Monoclinic TiTaMo2 from first principles

TiTaMo2 was derived from TiNbMo2 (C2/m; itself made from Nb by substitution) by replacing Nb by Ta.

Method
VASP relaxed the cell in PBE, with PBE PAW potentials (Ti_sv, Mo_sv, Ta_pv), a 450 eV cutoff, Gaussian smearing of 0.1 eV. A copy was also relaxed with the machine-learned potential MACE-MPA-0.

Computing times, on virtual CPUs of a shared Intel Xeon (Granite Rapids) server
Method | k-points | One run
PBE (VASP) | 9×9×15 | not given
r2SCAN+SOC (our DFT code) | 9×9×15 | 4.9 min on 4 CPUs
MACE-MPA-0 | n/a | under 1 s on 1 CPU
One run is the wall time to compute the 4-atom cell from scratch, at fixed geometry with those k-points, plus any analysis of its bands, orbitals and charges, which differs between methods.

The density of states is a broadened average over interpolated bands, and can be 20% or more from the value at the Fermi level itself. The k-mesh alone can make changes of about 3% in the density of states, so its trend here is hardly resolved.

Structure
Monoclinic, C2/m (No. 12), with a = 5.654 Å, b = 8.821 Å, c = 2.830 Å, β = 111.1°
Ti 2c (0, 0, 1/2)
Ta 2d (0, 1/2, 1/2)
Mo 4e (1/4, 1/4, 0)

Properties
Formation energy (eV/atom): PBE gives −0.075, MACE-MPA-0 gives −0.088
Volume per atom (Å³): PBE gives 16.46, MACE-MPA-0 gives 16.41
Bulk modulus (GPa): MACE-MPA-0 gives 214
Density of states within 0.4 eV of E_F (states/eV per atom): PBE gives 1.05

It has no band gap in PBE, and the states at the Fermi level are mainly Mo d and Ti d.

Stability
At 0 K, MACE-MPA-0 finds no imaginary vibration in a supercell of 64 atoms.